Relaxed structures: GaAlN2

In GaAlN2, every N atom was replaced by As or Sb. Each began in the structure of GaAlN2, and the atoms and the lattice relaxed within its symmetry.

GaAlAs2 (P3m1), relaxed in PBE (Quantum ESPRESSO):
{"group": "P3m1", "cell": {"a": 4.047, "c": 19.998}, "sites": [["Al", "1a", 0, 0, 0.8337], ["Al", "1c", "2/3", "1/3", 0.3334], ["Al", "1c", "2/3", "1/3", 0.9999], ["As", "1a", 0, 0, 0.0412], ["As", "1a", 0, 0, 0.3746], ["As", "1a", 0, 0, 0.7091], ["As", "1c", "2/3", "1/3", 0.2087], ["As", "1c", "2/3", "1/3", 0.5418], ["As", "1c", "2/3", "1/3", 0.8753], ["Ga", "1a", 0, 0, 0.1661], ["Ga", "1a", 0, 0, 0.4996], ["Ga", "1c", "2/3", "1/3", 0.6666]]}

GaAlSb2 (P3m1), relaxed in PBE (Quantum ESPRESSO):
{"group": "P3m1", "cell": {"a": 4.38, "c": 21.649}, "sites": [["Al", "1a", 0, 0, 0.8332], ["Al", "1c", "2/3", "1/3", 0.0001], ["Al", "1c", "2/3", "1/3", 0.3334], ["Ga", "1a", 0, 0, 0.1664], ["Ga", "1a", 0, 0, 0.4998], ["Ga", "1c", "2/3", "1/3", 0.6662], ["Sb", "1a", 0, 0, 0.0419], ["Sb", "1a", 0, 0, 0.3751], ["Sb", "1a", 0, 0, 0.7084], ["Sb", "1c", "2/3", "1/3", 0.2085], ["Sb", "1c", "2/3", "1/3", "13/24"], ["Sb", "1c", "2/3", "1/3", 0.8753]]}
